Relaxed structures: AuAg9InSn

One point defect at a time was put into AuAg9InSn: Au-on-Ag antisite (next to 8 Ag, 2 Au and 2 Sn); Ag vacancy (next to 8 Ag and 4 Au). The perfect cell has 24 atoms. Its lattice was held, and the atoms relaxed.

AuAg9InSn (P4mm), relaxed in r2SCAN (VASP):
{"group": "P4mm", "cell": {"a": 4.25, "c": 12.08}, "sites": [["Ag", "1a", 0, 0, 0.0013], ["Ag", "1a", 0, 0, 0.3339], ["Ag", "1a", 0, 0, 0.6647], ["Ag", "2c", 0, 0.5, 0.1729], ["Ag", "2c", 0, 0.5, 0.4954], ["Ag", "2c", 0, 0.5, 0.8316], ["Au", "1b", 0.5, 0.5, 0.3349], ["In", "1b", 0.5, 0.5, 0.6611], ["Sn", "1b", 0.5, 0.5, 0.0042]]}

AuAg9InSn (P4mm), relaxed in PBEsol (VASP):
{"group": "P4mm", "cell": {"a": 4.197, "c": 11.932}, "sites": [["Ag", "1b", 0.5, 0.5, 0.0011], ["Ag", "1b", 0.5, 0.5, 0.3339], ["Ag", "1b", 0.5, 0.5, 0.6649], ["Ag", "2c", 0, 0.5, 0.1726], ["Ag", "2c", 0, 0.5, 0.4956], ["Ag", "2c", 0, 0.5, 0.8317], ["Au", "1a", 0, 0, 0.3348], ["In", "1a", 0, 0, 0.6611], ["Sn", "1a", 0, 0, 0.0043]]}

A neutral Au-on-Ag antisite (next to 8 Ag, 2 Au and 2 Sn) in AuAg9InSn (P4mm), 24-atom cell, relaxed in r2SCAN (VASP):
24
Lattice="-4.2501 4.2501 0 -4.2501 -4.2501 0 4.2501 0 12.0799" pbc="T T T"
Ag -6.34 2.125 0.006
Ag -2.16 2.125 0.006
Sn -4.25 -0.016 0.066
Sn 0 0.016 0.066
Au -4.25 -2.125 2.048
Ag -6.375 0 2.096
Ag -2.125 0 2.096
Ag -4.25 2.125 2.101
Ag -2.138 -2.125 4.034
Au -4.25 -0.007 4.048
Au 0 0.007 4.048
Ag -2.112 2.125 4.034
Ag -4.25 -2.125 6.011
Ag -6.375 0 5.986
Ag -2.125 0 5.986
Ag -4.25 2.125 5.958
Ag -2.119 -2.125 8.033
In -4.25 0.017 7.983
In 0 -0.017 7.983
Ag -2.131 2.125 8.033
Ag -2.125 0 10.05
Ag 2.125 0 10.05
Ag 0 2.125 10.017
Ag 0 -2.125 10.058

A neutral Au-on-Ag antisite (next to 8 Ag, 2 Au and 2 Sn) in AuAg9InSn (P4mm), 24-atom cell, relaxed in PBEsol (VASP):
24
Lattice="-4.1971 4.1971 0 -4.1971 -4.1971 0 4.1971 0 11.9321" pbc="T T T"
Ag -6.277 2.099 0.007
Ag -2.117 2.099 0.007
Sn -4.197 -0.007 0.059
Sn 0 0.007 0.059
Au -4.197 -2.099 2.035
Ag -6.296 0 2.063
Ag -2.099 0 2.063
Ag -4.197 2.099 2.065
Ag -2.104 -2.099 3.986
Au -4.197 -0.004 3.996
Au 0 0.004 3.996
Ag -2.093 2.099 3.986
Ag -4.197 -2.099 5.928
Ag -6.296 0 5.915
Ag -2.099 0 5.915
Ag -4.197 2.099 5.897
Ag -2.095 -2.099 7.937
In -4.197 0.009 7.886
In 0 -0.009 7.886
Ag -2.103 2.099 7.937
Ag 0 -2.099 9.932
Ag -2.099 0 9.928
Ag 2.099 0 9.928
Ag 0 2.099 9.908

A neutral Ag vacancy (next to 8 Ag and 4 Au) in AuAg9InSn (P4mm), 24-atom cell, relaxed in r2SCAN (VASP):
{"group": "I4mm", "cell": {"a": 6.011, "c": 24.16}, "sites": [["Ag", "2a", 0, 0, 0.0018], ["Ag", "2a", 0, 0, 0.3315], ["Ag", "2a", 0, 0, 0.5012], ["Ag", "2a", 0, 0, 0.6672], ["Ag", "2a", 0, 0, 0.8311], ["Ag", "8c", 0.245, 0.245, 0.2451], ["Ag", "8c", 0.2454, 0.2454, 0.0891], ["Ag", "8c", 0.2497, 0.2497, 0.9157], ["Au", "4b", 0, 0.5, 0.1673], ["In", "4b", 0, 0.5, 0.3289], ["Sn", "4b", 0, 0.5, 0.0041]]}

A neutral Ag vacancy (next to 8 Ag and 4 Au) in AuAg9InSn (P4mm), 24-atom cell, relaxed in PBEsol (VASP):
{"group": "I4mm", "cell": {"a": 5.936, "c": 23.864}, "sites": [["Ag", "2a", 0, 0, 0.0015], ["Ag", "2a", 0, 0, 0.3318], ["Ag", "2a", 0, 0, 0.5012], ["Ag", "2a", 0, 0, 0.667], ["Ag", "2a", 0, 0, 0.8313], ["Ag", "8c", 0.2452, 0.2452, 0.2451], ["Ag", "8c", 0.2455, 0.2455, 0.0889], ["Ag", "8c", 0.2498, 0.2498, 0.9159], ["Au", "4b", 0, 0.5, 0.1672], ["In", "4b", 0, 0.5, 0.3289], ["Sn", "4b", 0, 0.5, 0.0041]]}
